Computed properties of LiCr3O8 (Pnnm)

The starting structure is Materials Project mp-674219.

How was it computed?
We optimised the atoms and lattice with plane-wave r2SCAN in our DFT code, keeping the symmetry. We then ran the hybrid r2SCAN0 (our DFT code) on the result. For comparison we relaxed it with PBEsol (our DFT code) and the machine-learned potential PET-OMat-S.

Computing times, on virtual CPUs of a shared Intel Xeon (Granite Rapids) server
Method | k-points | One run
r2SCAN (our DFT code) | 4×3×3 | 88 s on 4 CPUs
r2SCAN (VASP) | 4×3×3 | not given
PBEsol (our DFT code) | 4×3×3 | 1.8 min on 2 CPUs
r2SCAN+rVV10 (our DFT code) | 4×3×3 | 1.7 min on 2 CPUs
r2SCAN0 (our DFT code) | 2×2×2 | 6.5 min on 4 CPUs
PET-OMat-S | n/a | under 1 s on 1 CPU
One run is the wall time to compute the 24-atom cell from scratch, at fixed geometry with those k-points, plus any analysis of its bands, orbitals and charges, which differs between methods.

Bulk LiCr3O8 was computed with parallel spins. At its relaxed geometry under PBEsol, one antiparallel start ends about 40 meV per magnetic atom lower, so the moment, gap and stability given are not the ground state's.

What does the calculation predict?
Property | r2SCAN | r2SCAN0 | PBEsol | PET-OMat-S
Band gap (eV) | 1.31 | 3.99 | 0.41 | n/a
Formation energy (eV/atom) | −2.028 | n/a | −1.909 | n/a
Spin moment per atom (μB) | 0.25 | 0.25 | 0.25 | n/a
Volume per atom (Å³) | 11.59 | n/a | 11.54 | 12.48
Bulk modulus (GPa) | n/a | n/a | 50 | 43
Harmonic-mean electron mass (m_e) | n/a | n/a | 1.092 | n/a

In r2SCAN the valence edge is mainly Cr d and O p; the conduction edge is mainly Cr d and O p.

What is known of its stability?
At 0 K, PBEsol finds no imaginary vibration at the zone centre.

Where are the atoms?
Orthorhombic, Pnnm (No. 58), with a = 6.222 Å, b = 8.204 Å, c = 5.447 Å
Li 2c (0, 1/2, 0)
O 4g (0.446, 0.265, 0), 4g (0.025, 0.257, 0), 8h (0.228, 0.029, 0.254)
Cr 4g (0.232, 0.147, 0), 2b (0, 0, 1/2)

Li has 6 O at 2.00 to 2.17 Å.